Crystal record: HfTiMnRh (P4mm)

The starting structure is a calculated one from the Alexandria database (agm005210175).

How was it computed?
The geometry is from r2SCAN (our DFT code, 500 eV cutoff) under symmetry constraints. Values from the hybrid HSE06 (our DFT code) and PBEsol (our DFT code) follow a separate relaxation.

Computing times, on virtual CPUs of a shared AMD EPYC server
Method | k-points | One run
r2SCAN (our DFT code) | 12×12×6 | 63 s on 1 CPU
r2SCAN (VASP) | 12×12×6 | not given
PBEsol (our DFT code) | 12×12×6 | 36 s on 1 CPU
r2SCAN+rVV10 (VASP) | 12×12×6 | not given
MS-PBEl (VASP) | 12×12×6 | not given
HSE06 (our DFT code) | 10×10×5 | 44 s on 4 CPUs
RPA@r2SCAN (VASP) | n/a | not given
One run is the wall time to compute the 4-atom cell from scratch, at fixed geometry with those k-points, plus any analysis of its bands, orbitals and charges, which differs between methods. The RPA's time for a cell covers about twenty starts of its program, on the primitive cell and several k-meshes, which count as one run.

The properties listed below are for a state with no moment on Mn. The formation energy's elemental references include antiferromagnetic fcc Mn. HSE06 tends to make a metal's bands too wide and its moments too large, so a GGA is often nearer to measurement. The density of states is a broadened average over interpolated bands, and can be 20% or more from the value at the Fermi level itself.

Where are the atoms?
data_HfTiMnRh
_symmetry_space_group_name_H-M 'P4mm'
_symmetry_Int_Tables_number 99
_cell_length_a 3.102
_cell_length_b 3.102
_cell_length_c 6.249
_cell_angle_alpha 90
_cell_angle_beta 90
_cell_angle_gamma 90
loop_
_atom_site_label
_atom_site_fract_x
_atom_site_fract_y
_atom_site_fract_z
Ti1 0 0 0.4728
Mn1 0.5 0.5 0.252
Rh1 0.5 0.5 0.7277
Hf1 0 0 0.0003

What does the calculation predict?
Property | r2SCAN | HSE06 | PBEsol
Formation energy (eV/atom) | −0.545 | −0.356 | −0.591
Volume per atom (Å³) | 15.03 | 15.02 | 14.70
Bulk modulus (GPa) | n/a | 194 | 199
Density of states at E_F (states/eV per atom) | 0.23 | 0.19 | 0.27
Shear modulus (GPa) | n/a | 103 | 80
Debye temperature from elasticity (K) | n/a | 419 | 370

It has no band gap in r2SCAN. It has none in HSE06 either.

What is known of its stability?
At 0 K, r2SCAN finds no imaginary vibration at the zone centre. The RPA's numerical error is about 5 meV per atom in a crystal with a clear gap and 15 in one without, or at times three times that, so it doesn't resolve smaller differences. Its formation energies count from magnetic elements whose own energies can be 0.1 to 0.2 eV per atom off. In RPA@r2SCAN (VASP), at the r2SCAN geometry, this crystal's formation energy from the elements is −0.590 eV/atom.